Computed properties of Ca2Y2O4IBr (P4mm)

Ca2Y2O4IBr was built from SrAcO2I (I4mm) by replacing Ac by Y, then making a 2 + 2 superlattice of I and Br (001) planes, then replacing Sr by Ca.

Structure relaxed by HSE06 in the program VASP. Relaxed separately: r2SCAN (VASP) and the machine-learned potential SevenNet-0.

Computing times, on virtual CPUs of a shared AMD EPYC server
Method | k-points | One run
HSE06 (VASP) | 3×3×1 | 9 min on 16 CPUs
r2SCAN (VASP) | 5×5×1 | 6 min on 4 CPUs
SevenNet-0 | n/a | under 1 s on 1 CPU
One run is the wall time to compute the 20-atom cell from scratch, at fixed geometry with those k-points, plus any analysis of its bands, orbitals and charges, which differs between methods. Semilocal runs correct the energies, forces and stresses of HSE06 (VASP) for a coarse k-mesh, and a single run's time leaves them out.

A machine-learned potential finds that this structure, once disturbed, distorts and gains at least 44 meV per atom. Spin-orbit coupling is left out of the properties listed below, though the crystal holds I. The formation energy's elemental references include the Br2 molecule and the I2 molecule. The HSE06 k-mesh is coarse, which can put its gap about 0.1 eV off.

Method | Band gap (eV) | Formation energy (eV/atom) | Volume per atom (Å³) | Harmonic-mean electron mass (m_e)
HSE06 | 3.96 | −3.015 | 20.81 | n/a
r2SCAN | 3.29 | −3.173 | 20.63 | 0.517
SevenNet-0 | n/a | −2.895 | 20.81 | n/a

The hybrid MN12-SX in the program VASP has no result, as it failed a test of convergence.

At 0 K, SevenNet-0 finds it unstable, with imaginary vibration at the zone centre (down to 37i cm⁻¹).

The crystal is tetragonal (P4mm). Its primitive cell in extended XYZ format, in Å:
20
Lattice="0.0001 -4.0115 0 -4.0115 -0.0001 0 0 0 -25.8575" pbc="T T T"
O -2.006 0 -24.614
O -2.006 0 -11.969
O 0 -2.006 -5.359
O 0 -2.006 -18.29
O 0 -2.006 -24.614
O 0 -2.006 -11.969
O -2.006 0 -5.359
O -2.006 0 -18.29
Ca -2.006 -2.006 -19.334
Ca -2.006 -2.006 -6.408
Ca 0 0 -25.661
Ca 0 0 -13.014
Br 0 0 -21.553
Br -2.006 -2.006 -15.231
I 0 0 -8.771
I -2.006 -2.006 -2.163
Y -2.006 -2.006 -23.765
Y -2.006 -2.006 -11.117
Y 0 0 -4.507
Y 0 0 -17.441